Relaxed structures: VPt3S3Se5

Sheets with different numbers of layers were taken from layered VPt3S3Se5, stacked as in the bulk. Each sheet stands free in vacuum, and its atoms and in-plane lattice relaxed.

A sheet of VPt3S3Se5 (Cm), 1 layer, spin-polarized, unstable to distortion according to a learned potential, relaxed in r2SCAN+D3(BJ):
12
Lattice="3.5727 0 0 0 12.1733 0 0 0 16.0688" pbc="T T F"
Se 0 4.041 6.492
Se 1.786 1.103 6.836
Se 0 10.066 6.875
S 1.786 6.96 6.959
V 1.786 3.418 8.118
Pt 0 0.042 8.186
Pt 0 5.943 8.181
Pt 1.786 8.993 8.224
Se 0 2.181 9.445
S 0 7.972 9.467
S 1.786 5.126 9.603
Se 1.786 11.108 9.553

A sheet of VPt3S3Se5 (Cm), 1 layer, spin-polarized, unstable to distortion according to a learned potential, relaxed in rVV10:
12
Lattice="3.6283 0 0 0 12.4216 0 0 0 16.0688" pbc="T T F"
Se 0 4.105 6.476
Se 1.814 1.138 6.813
Se 0 10.278 6.847
S 1.814 7.111 6.929
V 1.814 3.491 8.127
Pt 0 0.047 8.193
Pt 0 6.068 8.177
Pt 1.814 9.176 8.222
Se 0 2.232 9.469
S 0 8.131 9.486
S 1.814 5.215 9.615
Se 1.814 11.328 9.584

A sheet of VPt3S3Se5 (Cm), 2 layers, spin-polarized, relaxed in r2SCAN+D3(BJ):
24
Lattice="3.5787 0 0 0 12.2181 0 0 0 21.5403" pbc="T T F"
Se 0 4.079 6.367
Se 1.789 1.067 6.73
Se 0 10.067 6.832
S 1.789 6.986 6.904
V 1.789 3.406 7.973
Pt 0 0.024 8.104
Pt 0 5.951 8.108
Pt 1.789 9.002 8.19
Se 0 2.195 9.289
S 0 7.967 9.418
S 1.789 5.086 9.49
Se 1.789 11.148 9.475
Se 1.789 0.981 12.065
Se 1.789 7.056 12.447
Se 0 10.251 12.41
S 0 3.931 12.511
V 0 0.353 13.677
Pt 1.789 2.908 13.731
Pt 0 5.969 13.774
Pt 1.789 9.194 13.754
S 1.789 4.942 15.013
Se 1.789 11.344 15.014
S 0 2.084 15.141
Se 0 8.079 15.118

A sheet of VPt3S3Se5 (Cm), 2 layers, spin-polarized, relaxed in rVV10:
24
Lattice="3.6409 0 0 0 12.4919 0 0 0 21.5403" pbc="T T F"
Se 0 4.157 6.388
Se 1.82 1.108 6.739
Se 0 10.285 6.846
S 1.82 7.143 6.933
V 1.82 3.486 8.013
Pt 0 0.026 8.139
Pt 0 6.076 8.158
Pt 1.82 9.196 8.237
Se 0 2.247 9.341
S 0 8.14 9.49
Se 1.82 11.392 9.533
S 1.82 5.163 9.554
Se 1.82 0.989 12.027
Se 0 10.496 12.345
S 0 4.034 12.437
Se 1.82 7.23 12.371
V 0 0.362 13.664
Pt 1.82 2.988 13.686
Pt 0 6.11 13.72
Pt 1.82 9.404 13.714
S 1.82 5.064 14.983
Se 1.82 11.599 15.008
S 0 2.123 15.109
Se 0 8.256 15.101
